Relaxed structures: Ca4YSe5

In Ca4YSe5, one Se atom in 15 (next to 4 Ca and 2 Y) was replaced by P or Cl. All runs used one cell of 30 atoms, in which the atoms and the lattice relaxed.

Ca4YSe5 (I4/m), relaxed in HSE06:
{"group": "I4/m", "cell": {"a": 9.305, "c": 5.871}, "sites": [["Ca", "8h", 0.0986, 0.6995, 0.5], ["Se", "2b", 0, 0, 0.5], ["Se", "8h", 0.0986, 0.7048, 0], ["Y", "2a", 0, 0, 0]]}

Ca4YSe5 (I4/m), relaxed in HSEsol:
{"group": "I4/m", "cell": {"a": 9.209, "c": 5.811}, "sites": [["Ca", "8h", 0.0986, 0.6994, 0.5], ["Se", "2b", 0, 0, 0.5], ["Se", "8h", 0.0989, 0.7046, 0], ["Y", "2a", 0, 0, 0]]}

P substituting for Se (next to 4 Ca and 2 Y) in Ca4YSe5 (I4/m), 1 in 15, relaxed in r2SCAN:
{"group": "I4/m", "cell": {"a": 9.31, "c": 17.623}, "sites": [["Ca", "8h", 0.0968, 0.2931, 0], ["Ca", "16i", 0.0984, 0.3002, 0.3335], ["P", "2a", 0, 0, 0], ["Se", "4e", 0, 0, 0.3327], ["Se", "8h", 0.0949, 0.2949, 0.5], ["Se", "16i", 0.0987, 0.2959, 0.1671], ["Y", "2b", 0, 0, 0.5], ["Y", "4e", 0, 0, 0.1574]]}

P substituting for Se (next to 4 Ca and 2 Y) in Ca4YSe5 (I4/m), 1 in 15, relaxed in PBEsol:
{"group": "I4/m", "cell": {"a": 9.199, "c": 17.414}, "sites": [["Ca", "8h", 0.097, 0.2933, 0], ["Ca", "16i", 0.0984, 0.3003, 0.3335], ["P", "2a", 0, 0, 0], ["Se", "4e", 0, 0, 0.3325], ["Se", "8h", 0.095, 0.2953, 0.5], ["Se", "16i", 0.0989, 0.296, 0.1671], ["Y", "2b", 0, 0, 0.5], ["Y", "4e", 0, 0, 0.1582]]}

P substituting for Se (next to 4 Ca and 2 Y) in Ca4YSe5 (I4/m), 1 in 15, relaxed in HSE06:
{"group": "I4/m", "cell": {"a": 9.31, "c": 17.621}, "sites": [["Ca", "8h", 0.0967, 0.2927, 0], ["Ca", "16i", 0.0983, 0.3001, 0.3336], ["P", "2a", 0, 0, 0], ["Se", "4e", 0, 0, 0.3327], ["Se", "8h", 0.0945, 0.2944, 0.5], ["Se", "16i", 0.0985, 0.2954, 0.1671], ["Y", "2b", 0, 0, 0.5], ["Y", "4e", 0, 0, 0.1573]]}

P substituting for Se (next to 4 Ca and 2 Y) in Ca4YSe5 (I4/m), 1 in 15, relaxed in HSEsol:
{"group": "I4/m", "cell": {"a": 9.215, "c": 17.441}, "sites": [["Ca", "8h", 0.0968, 0.2932, 0], ["Ca", "16i", 0.0983, 0.3003, 0.3335], ["P", "2a", 0, 0, 0], ["Se", "4e", 0, 0, 0.3325], ["Se", "8h", 0.0948, 0.2948, 0.5], ["Se", "16i", 0.0988, 0.2957, 0.1671], ["Y", "2b", 0, 0, 0.5], ["Y", "4e", 0, 0, 0.158]]}

Cl substituting for Se (next to 4 Ca and 2 Y) in Ca4YSe5 (I4/m), 1 in 15, relaxed in r2SCAN:
{"group": "I4/m", "cell": {"a": 9.279, "c": 17.635}, "sites": [["Ca", "8h", 0.1005, 0.3065, 0], ["Ca", "16i", 0.0987, 0.3004, 0.3334], ["Cl", "2a", 0, 0, 0], ["Se", "4e", 0, 0, 0.3355], ["Se", "8h", 0.1028, 0.2979, 0.5], ["Se", "16i", 0.0985, 0.2943, 0.1658], ["Y", "2b", 0, 0, 0.5], ["Y", "4e", 0, 0, 0.1759]]}

Cl substituting for Se (next to 4 Ca and 2 Y) in Ca4YSe5 (I4/m), 1 in 15, relaxed in PBEsol:
{"group": "I4/m", "cell": {"a": 9.169, "c": 17.422}, "sites": [["Ca", "8h", 0.1002, 0.3057, 0], ["Ca", "16i", 0.0987, 0.3006, 0.3334], ["Cl", "2a", 0, 0, 0], ["Se", "4e", 0, 0, 0.3353], ["Se", "8h", 0.1024, 0.2977, 0.5], ["Se", "16i", 0.0988, 0.2945, 0.1659], ["Y", "2b", 0, 0, 0.5], ["Y", "4e", 0, 0, 0.1751]]}

Cl substituting for Se (next to 4 Ca and 2 Y) in Ca4YSe5 (I4/m), 1 in 15, relaxed in HSE06:
{"group": "I4/m", "cell": {"a": 9.278, "c": 17.644}, "sites": [["Ca", "8h", 0.1006, 0.3069, 0], ["Ca", "16i", 0.0986, 0.3002, 0.3335], ["Cl", "2a", 0, 0, 0], ["Se", "4e", 0, 0, 0.336], ["Se", "8h", 0.1029, 0.2977, 0.5], ["Se", "16i", 0.0983, 0.2937, 0.1658], ["Y", "2b", 0, 0, 0.5], ["Y", "4e", 0, 0, 0.1772]]}

Cl substituting for Se (next to 4 Ca and 2 Y) in Ca4YSe5 (I4/m), 1 in 15, relaxed in HSEsol:
{"group": "I4/m", "cell": {"a": 9.181, "c": 17.448}, "sites": [["Ca", "8h", 0.1002, 0.3061, 0], ["Ca", "16i", 0.0985, 0.3004, 0.3334], ["Cl", "2a", 0, 0, 0], ["Se", "4e", 0, 0, 0.3355], ["Se", "8h", 0.1027, 0.2977, 0.5], ["Se", "16i", 0.0986, 0.2941, 0.1658], ["Y", "2b", 0, 0, 0.5], ["Y", "4e", 0, 0, 0.1758]]}
